Relaxed structures: WMoO6

The Mo and W atoms of WMoO6 were arranged in different patterns on the sites that they share. All patterns used one cell of 24 atoms with 6 of these sites, and the atoms and the lattice relaxed.

WMoO6 (P3m1), P3m1 order with 67% unlike pairs, relaxed in PBEsol (Quantum ESPRESSO):
{"group": "P3m1", "cell": {"a": 5.399, "c": 13.301}, "sites": [["Mo", "1a", 0, 0, 0.5023], ["Mo", "1b", "1/3", "2/3", 0.3368], ["Mo", "1b", "1/3", "2/3", 0.8357], ["O", "3d", 0.0036, 0.5018, 0.2344], ["O", "3d", 0.0037, 0.5019, 0.7332], ["O", "3d", 0.1661, 0.3323, 0.8995], ["O", "3d", 0.1662, 0.3324, 0.4007], ["O", "3d", 0.3345, 0.1672, 0.5661], ["O", "3d", 0.3371, 0.1686, 0.0664], ["W", "1a", 0, 0, 0.0018], ["W", "1c", "2/3", "1/3", 0.1697], ["W", "1c", "2/3", "1/3", 0.6685]]}

WMoO6 (P3m1), P3m1 order with 67% unlike pairs, relaxed in r2SCAN (VASP):
{"group": "P3m1", "cell": {"a": 5.41, "c": 13.371}, "sites": [["Mo", "1a", 0, 0, 0.5036], ["Mo", "1b", "1/3", "2/3", 0.3379], ["Mo", "1b", "1/3", "2/3", 0.837], ["O", "3d", 0.0028, 0.5014, 0.2337], ["O", "3d", 0.0029, 0.5015, 0.7329], ["O", "3d", 0.1663, 0.3327, 0.8992], ["O", "3d", 0.1665, 0.333, 0.4002], ["O", "3d", 0.334, 0.167, 0.5659], ["O", "3d", 0.3365, 0.1683, 0.066], ["W", "1a", 0, 0, 0.0029], ["W", "1c", "2/3", "1/3", 0.1705], ["W", "1c", "2/3", "1/3", 0.6697]]}

WMoO6 (P3m1), P3m1 order with 33% unlike pairs, unstable to distortion according to a learned potential, relaxed in HSE06 (VASP):
{"group": "P3m1", "cell": {"a": 5.389, "c": 13.345}, "sites": [["Mo", "1a", 0, 0, 0.5059], ["Mo", "1b", "1/3", "2/3", 0.8369], ["Mo", "1c", "2/3", "1/3", 0.6714], ["O", "3d", 0.0023, 0.5012, 0.2328], ["O", "3d", 0.1656, 0.3313, 0.4008], ["O", "3d", 0.1671, 0.3341, 0.898], ["O", "3d", 0.3323, 0.1661, 0.5671], ["O", "3d", 0.3357, 0.1678, 0.065], ["O", "3d", 0.5005, 0.001, 0.7327], ["W", "1a", 0, 0, 0.0028], ["W", "1b", "1/3", "2/3", 0.3385], ["W", "1c", "2/3", "1/3", 0.1706]]}

WMoO6 (P3m1), P3m1 order with 33% unlike pairs, unstable to distortion according to a learned potential, relaxed in PBEsol (Quantum ESPRESSO):
{"group": "P3m1", "cell": {"a": 5.399, "c": 13.3}, "sites": [["Mo", "1a", 0, 0, 0.5039], ["Mo", "1b", "1/3", "2/3", 0.8349], ["Mo", "1c", "2/3", "1/3", 0.6694], ["O", "3d", 0.0011, 0.5005, 0.7332], ["O", "3d", 0.0038, 0.5019, 0.2335], ["O", "3d", 0.1649, 0.3297, 0.4014], ["O", "3d", 0.1661, 0.3322, 0.8987], ["O", "3d", 0.3343, 0.1671, 0.5677], ["O", "3d", 0.3372, 0.1686, 0.0657], ["W", "1a", 0, 0, 0.001], ["W", "1b", "1/3", "2/3", 0.3367], ["W", "1c", "2/3", "1/3", 0.1689]]}

WMoO6 (P3m1), P3m1 order with 33% unlike pairs, unstable to distortion according to a learned potential, relaxed in r2SCAN (VASP):
{"group": "P3m1", "cell": {"a": 5.41, "c": 13.371}, "sites": [["Mo", "1a", 0, 0, 0.5048], ["Mo", "1b", "1/3", "2/3", 0.8364], ["Mo", "1c", "2/3", "1/3", 0.6706], ["O", "3d", 0.0004, 0.5002, 0.733], ["O", "3d", 0.0032, 0.5016, 0.233], ["O", "3d", 0.1653, 0.3305, 0.4007], ["O", "3d", 0.1663, 0.3326, 0.8987], ["O", "3d", 0.3336, 0.1668, 0.5672], ["O", "3d", 0.3366, 0.1683, 0.0655], ["W", "1a", 0, 0, 0.0024], ["W", "1b", "1/3", "2/3", 0.3375], ["W", "1c", "2/3", "1/3", 0.1699]]}
